Crystal record: In4Al4Se3S5 (Pm)

This crystal was modelled from InAlS2 (I4/mcm) by relaxing it anew from a structure of space group Pnma, then replacing 37.5% of the S by Se in an ordered pattern.

The geometry is from r2SCAN+rVV10 (VASP, 450 eV cutoff) under symmetry constraints. Single-point runs followed with the hybrid HSE06 (VASP). Values from rev-vdW-DF2 (VASP) follow a separate relaxation.

Computing times, on virtual CPUs of a shared AMD EPYC server
Method | k-points | One run
r2SCAN+rVV10 (VASP) | 3×7×2 | 3.3 min on 8 CPUs
rev-vdW-DF2 (VASP) | 3×7×2 | 2.1 min on 8 CPUs
LAK (VASP) | 3×7×2 | 17 min on 2 CPUs
mTASK (VASP) | 3×7×2 | 31 min on 2 CPUs
HSE12 (VASP) | 2×4×1 | 3.8 min on 12 CPUs
HSE06 (VASP) | 2×5×2 | 14 min on 16 CPUs
One run is the wall time to compute the 16-atom cell from scratch, at fixed geometry with those k-points, plus any analysis of its bands, orbitals and charges, which differs between methods. Semilocal runs correct the energies, forces and stresses of HSE06 (VASP) for a coarse k-mesh, and a single run's time leaves them out.

The formation energy's elemental references include the S8 molecule. The HSE06 k-mesh is coarse, which can put its gap about 0.05 eV off. A review of the runs doubts the harmonic-mean electron mass from rev-vdW-DF2 (VASP), as the result may have an error that comes from the set-up or the analysis.

Method | Band gap (eV) | Formation energy (eV/atom) | Volume per atom (Å³) | Harmonic-mean electron mass (m_e)
r2SCAN+rVV10 | 1.27 | −0.837 | 25.09 | 0.302
HSE06 | 1.50 | n/a | n/a | 0.289
rev-vdW-DF2 | 1.06 | −0.775 | 25.27 | 0.302

In r2SCAN+rVV10 the gap is indirect; the valence edge is mainly In s and S p; the conduction edge is mainly In p. mTASK in the program VASP disagrees on the band gap, giving 2.27 eV.

Its r2SCAN+rVV10 energy of mixing from InAlS2 and InAlSe2 in the Pnma structure is +13 meV/atom.

Monoclinic, Pm (No. 6), with a = 7.986 Å, b = 3.763 Å, c = 13.359 Å, β = 90.0°
Al 1b (0.493, 1/2, 0.9047), 1a (0.492, 0, 0.0968), 1a (0.991, 0, 0.4050), 1b (0.998, 1/2, 0.5978)
Se 1b (0.636, 1/2, 0.7563), 1b (0.670, 1/2, 0.0551), 1b (0.170, 1/2, 0.4449)
S 1a (0.366, 0, 0.2395), 1a (0.864, 0, 0.2624), 1b (0.133, 1/2, 0.7383), 1a (0.338, 0, 0.9478), 1a (0.842, 0, 0.5549)
In 1b (0.562, 1/2, 0.3524), 1a (0.434, 0, 0.6374), 1a (0.947, 0, 0.8561), 1b (0.062, 1/2, 0.1505)